Co3Ag4Cu (P2/m)

The starting structure is that of Ag (P6_3/mmc), with 1/8 of the Ag replaced by Cu and 3/8 of the Ag replaced by Co in one ordered arrangement.

How was it computed?
Structure relaxed by PBEsol in the program VASP. Also run on that structure: r2SCAN (VASP). Relaxed separately: the machine-learned potential PET-OMat-S.

Computing times, on virtual CPUs of a shared Intel Xeon server
Method | k-points | One run
PBEsol (VASP) | 8×14×4 | not given
r2SCAN (VASP) | 8×14×4 | not given
MS0 (VASP) | 8×14×4 | not given
PET-OMat-S | n/a | under 1 s on 1 CPU
PBEsol+DMFT (w2dynamics) | 14×8×4 | 16 min on 16 CPUs
One run is the wall time to compute the 8-atom cell from scratch, at fixed geometry with those k-points, plus any analysis of its bands, orbitals and charges, which differs between methods. DMFT's k-points and times are for primitive cells, which can have fewer atoms, and one run covers its bands and all the iterations of its loop.

A machine-learned potential finds that this structure, once disturbed, distorts and gains at least 13 meV per atom. The density of states is a broadened average over interpolated bands, and can be 20% or more from the value at the Fermi level itself. The spins were started parallel, and another order may lie lower. The k-mesh alone can make changes of about 3% in the density of states, so its trend here is hardly resolved.

What does the calculation predict?
Property | PBEsol | PET-OMat-S | r2SCAN
Formation energy (eV/atom) | 0.388 | 0.378 | n/a
Spin moment per atom (μB) | 0.62 | n/a | 0.71
Volume per atom (Å³) | 13.79 | 14.62 | n/a
Bulk modulus (GPa) | n/a | 116 | n/a
Density of states at E_F (states/eV per atom) | 0.92 | n/a | 0.53

It has no band gap in PBEsol, and the states at the Fermi level are mainly Co d. Dynamical mean-field theory (PBEsol+DMFT in w2dynamics; U = 7.3 eV and J = 0.88 eV on Co d) describes the paramagnet at 600 K. Such results depend on U and J. The paramagnet is a metal whose quasiparticles are damped, so its mass enhancement is rough. It has a mass enhancement of 6.3 and unscreened d moments of up to 1.5 μB.

What is known of its stability?
At 0 K, PET-OMat-S finds it unstable, with imaginary vibration at the zone centre (down to 28i cm⁻¹). In PBEsol it is unstable against its elements.

Where are the atoms?
data_Co3Ag4Cu
_symmetry_space_group_name_H-M 'P2/m'
_symmetry_Int_Tables_number 10
_cell_length_a 4.734
_cell_length_b 2.649
_cell_length_c 8.818
_cell_angle_alpha 90
_cell_angle_beta 93.58
_cell_angle_gamma 90
loop_
_atom_site_label
_atom_site_fract_x
_atom_site_fract_y
_atom_site_fract_z
Co1 0.1959 0.5 0.2625
Co2 0.5 0.5 0.5
Cu1 0.5 0.5 0
Ag1 0 0 0
Ag2 0 0 0.5
Ag3 0.6737 0 0.2464